Relaxed structures: Al4PAs2Sb

A uniaxial stress strained Al4PAs2Sb along [0001]. Positive strain is tensile. Indices refer to the conventional cell of the ordered crystal (R3m). The atoms and the rest of the lattice relaxed, so that the only stress is the imposed one.

Al4PAs2Sb (R3m), relaxed in SOGGA (VASP):
{"group": "R3m", "cell": {"a": 4.051, "c": 39.82}, "sites": [["Al", "3a", 0, 0, 0.004], ["Al", "3a", 0, 0, 0.2439], ["Al", "3a", 0, 0, 0.5005], ["Al", "3a", 0, 0, 0.752], ["As", "3a", 0, 0, 0.0655], ["As", "3a", 0, 0, 0.8137], ["P", "3a", 0, 0, 0.56], ["Sb", "3a", 0, 0, 0.3104]]}

Al4PAs2Sb (R3m), relaxed in SCAN (VASP):
{"group": "R3m", "cell": {"a": 4.059, "c": 39.895}, "sites": [["Al", "3a", 0, 0, 0.0039], ["Al", "3a", 0, 0, 0.2442], ["Al", "3a", 0, 0, 0.5005], ["Al", "3a", 0, 0, 0.7518], ["As", "3a", 0, 0, 0.0653], ["As", "3a", 0, 0, 0.8135], ["P", "3a", 0, 0, 0.5601], ["Sb", "3a", 0, 0, 0.3107]]}

Al4PAs2Sb (R3m), +1% uniaxial strain along [0001], relaxed in r2SCAN (VASP):
{"group": "R3m", "cell": {"a": 4.055, "c": 40.34}, "sites": [["Al", "3a", 0, 0, 0.0041], ["Al", "3a", 0, 0, 0.2443], ["Al", "3a", 0, 0, 0.5005], ["Al", "3a", 0, 0, 0.7521], ["As", "3a", 0, 0, 0.0653], ["As", "3a", 0, 0, 0.8135], ["P", "3a", 0, 0, 0.5596], ["Sb", "3a", 0, 0, 0.3106]]}

Al4PAs2Sb (R3m), +1% uniaxial strain along [0001], relaxed in PBEsol (VASP):
{"group": "R3m", "cell": {"a": 4.053, "c": 40.317}, "sites": [["Al", "3a", 0, 0, 0.2478], ["Al", "3a", 0, 0, 0.4994], ["Al", "3a", 0, 0, 0.7558], ["Al", "3a", 0, 0, 0.9959], ["As", "3a", 0, 0, 0.1865], ["As", "3a", 0, 0, 0.9347], ["P", "3a", 0, 0, 0.4402], ["Sb", "3a", 0, 0, 0.6896]]}

Al4PAs2Sb (R3m), +1% uniaxial strain along [0001], relaxed in SOGGA (VASP):
{"group": "R3m", "cell": {"a": 4.042, "c": 40.217}, "sites": [["Al", "3a", 0, 0, 0.2478], ["Al", "3a", 0, 0, 0.4994], ["Al", "3a", 0, 0, 0.7559], ["Al", "3a", 0, 0, 0.9959], ["As", "3a", 0, 0, 0.1864], ["As", "3a", 0, 0, 0.9347], ["P", "3a", 0, 0, 0.4402], ["Sb", "3a", 0, 0, 0.6897]]}

Al4PAs2Sb (R3m), +1% uniaxial strain along [0001], relaxed in LDA (SIESTA):
{"group": "R3m", "cell": {"a": 4.032, "c": 40.069}, "sites": [["Al", "3a", 0, 0, 0.2479], ["Al", "3a", 0, 0, 0.4995], ["Al", "3a", 0, 0, 0.7556], ["Al", "3a", 0, 0, 0.9961], ["As", "3a", 0, 0, 0.1865], ["As", "3a", 0, 0, 0.9348], ["P", "3a", 0, 0, 0.4402], ["Sb", "3a", 0, 0, 0.6895]]}

Al4PAs2Sb (R3m), +2% uniaxial strain along [0001], relaxed in r2SCAN (VASP):
{"group": "R3m", "cell": {"a": 4.048, "c": 40.739}, "sites": [["Al", "3a", 0, 0, 0.0042], ["Al", "3a", 0, 0, 0.2444], ["Al", "3a", 0, 0, 0.5006], ["Al", "3a", 0, 0, 0.7523], ["As", "3a", 0, 0, 0.0652], ["As", "3a", 0, 0, 0.8133], ["P", "3a", 0, 0, 0.5595], ["Sb", "3a", 0, 0, 0.3105]]}

Al4PAs2Sb (R3m), +2% uniaxial strain along [0001], relaxed in PBEsol (VASP):
{"group": "R3m", "cell": {"a": 4.045, "c": 40.717}, "sites": [["Al", "3a", 0, 0, 0.0042], ["Al", "3a", 0, 0, 0.2444], ["Al", "3a", 0, 0, 0.5007], ["Al", "3a", 0, 0, 0.7523], ["As", "3a", 0, 0, 0.0651], ["As", "3a", 0, 0, 0.8134], ["P", "3a", 0, 0, 0.5596], ["Sb", "3a", 0, 0, 0.3103]]}

Al4PAs2Sb (R3m), +2% uniaxial strain along [0001], relaxed in SOGGA (VASP):
{"group": "R3m", "cell": {"a": 4.033, "c": 40.615}, "sites": [["Al", "3a", 0, 0, 0.2477], ["Al", "3a", 0, 0, 0.4993], ["Al", "3a", 0, 0, 0.7557], ["Al", "3a", 0, 0, 0.9958], ["As", "3a", 0, 0, 0.1866], ["As", "3a", 0, 0, 0.9348], ["P", "3a", 0, 0, 0.4404], ["Sb", "3a", 0, 0, 0.6898]]}

Al4PAs2Sb (R3m), +2% uniaxial strain along [0001], relaxed in LDA (SIESTA):
{"group": "R3m", "cell": {"a": 4.023, "c": 40.466}, "sites": [["Al", "3a", 0, 0, 0.004], ["Al", "3a", 0, 0, 0.2446], ["Al", "3a", 0, 0, 0.5006], ["Al", "3a", 0, 0, 0.7522], ["As", "3a", 0, 0, 0.0651], ["As", "3a", 0, 0, 0.8134], ["P", "3a", 0, 0, 0.5597], ["Sb", "3a", 0, 0, 0.3105]]}

Al4PAs2Sb (R3m), +3% uniaxial strain along [0001], relaxed in r2SCAN (VASP):
{"group": "R3m", "cell": {"a": 4.041, "c": 41.139}, "sites": [["Al", "3a", 0, 0, 0.0043], ["Al", "3a", 0, 0, 0.2445], ["Al", "3a", 0, 0, 0.5007], ["Al", "3a", 0, 0, 0.7524], ["As", "3a", 0, 0, 0.065], ["As", "3a", 0, 0, 0.8132], ["P", "3a", 0, 0, 0.5594], ["Sb", "3a", 0, 0, 0.3104]]}

Al4PAs2Sb (R3m), +3% uniaxial strain along [0001], relaxed in PBEsol (VASP):
{"group": "R3m", "cell": {"a": 4.037, "c": 41.116}, "sites": [["Al", "3a", 0, 0, 0.0042], ["Al", "3a", 0, 0, 0.2445], ["Al", "3a", 0, 0, 0.5008], ["Al", "3a", 0, 0, 0.7524], ["As", "3a", 0, 0, 0.065], ["As", "3a", 0, 0, 0.8133], ["P", "3a", 0, 0, 0.5595], ["Sb", "3a", 0, 0, 0.3102]]}

Al4PAs2Sb (R3m), +3% uniaxial strain along [0001], relaxed in SOGGA (VASP):
{"group": "R3m", "cell": {"a": 4.025, "c": 41.013}, "sites": [["Al", "3a", 0, 0, 0.2476], ["Al", "3a", 0, 0, 0.4991], ["Al", "3a", 0, 0, 0.7556], ["Al", "3a", 0, 0, 0.9957], ["As", "3a", 0, 0, 0.1867], ["As", "3a", 0, 0, 0.935], ["P", "3a", 0, 0, 0.4405], ["Sb", "3a", 0, 0, 0.6899]]}

Al4PAs2Sb (R3m), +3% uniaxial strain along [0001], relaxed in SCAN (VASP):
{"group": "R3m", "cell": {"a": 4.036, "c": 41.09}, "sites": [["Al", "3a", 0, 0, 0.0044], ["Al", "3a", 0, 0, 0.2446], ["Al", "3a", 0, 0, 0.5006], ["Al", "3a", 0, 0, 0.7524], ["As", "3a", 0, 0, 0.0651], ["As", "3a", 0, 0, 0.8132], ["P", "3a", 0, 0, 0.5593], ["Sb", "3a", 0, 0, 0.3105]]}

Al4PAs2Sb (R3m), +3% uniaxial strain along [0001], relaxed in LDA (SIESTA):
{"group": "R3m", "cell": {"a": 4.016, "c": 40.863}, "sites": [["Al", "3a", 0, 0, 0.0041], ["Al", "3a", 0, 0, 0.2447], ["Al", "3a", 0, 0, 0.5008], ["Al", "3a", 0, 0, 0.7523], ["As", "3a", 0, 0, 0.0649], ["As", "3a", 0, 0, 0.8132], ["P", "3a", 0, 0, 0.5595], ["Sb", "3a", 0, 0, 0.3104]]}

Al4PAs2Sb (R3m), +3% uniaxial strain along [0001], other dimensions held, relaxed in r2SCAN (VASP):
{"group": "R3m", "cell": {"a": 4.063, "c": 41.139}, "sites": [["Al", "3a", 0, 0, 0.2477], ["Al", "3a", 0, 0, 0.4994], ["Al", "3a", 0, 0, 0.7555], ["Al", "3a", 0, 0, 0.9958], ["As", "3a", 0, 0, 0.1867], ["As", "3a", 0, 0, 0.9349], ["P", "3a", 0, 0, 0.4406], ["Sb", "3a", 0, 0, 0.6894]]}

Al4PAs2Sb (R3m), +3% uniaxial strain along [0001], other dimensions held, relaxed in PBEsol (VASP):
{"group": "R3m", "cell": {"a": 4.062, "c": 41.116}, "sites": [["Al", "3a", 0, 0, 0.0042], ["Al", "3a", 0, 0, 0.2445], ["Al", "3a", 0, 0, 0.5008], ["Al", "3a", 0, 0, 0.7523], ["As", "3a", 0, 0, 0.065], ["As", "3a", 0, 0, 0.8133], ["P", "3a", 0, 0, 0.5595], ["Sb", "3a", 0, 0, 0.3104]]}

Al4PAs2Sb (R3m), +3% uniaxial strain along [0001], other dimensions held, relaxed in SOGGA (VASP):
{"group": "R3m", "cell": {"a": 4.051, "c": 41.013}, "sites": [["Al", "3a", 0, 0, 0.0042], ["Al", "3a", 0, 0, 0.2444], ["Al", "3a", 0, 0, 0.5008], ["Al", "3a", 0, 0, 0.7524], ["As", "3a", 0, 0, 0.0651], ["As", "3a", 0, 0, 0.8134], ["P", "3a", 0, 0, 0.5595], ["Sb", "3a", 0, 0, 0.3103]]}

Al4PAs2Sb (R3m), +3% uniaxial strain along [0001], other dimensions held, relaxed in LDA (SIESTA):
{"group": "R3m", "cell": {"a": 4.04, "c": 40.863}, "sites": [["Al", "3a", 0, 0, 0.004], ["Al", "3a", 0, 0, 0.2447], ["Al", "3a", 0, 0, 0.5007], ["Al", "3a", 0, 0, 0.7523], ["As", "3a", 0, 0, 0.065], ["As", "3a", 0, 0, 0.8133], ["P", "3a", 0, 0, 0.5596], ["Sb", "3a", 0, 0, 0.3105]]}
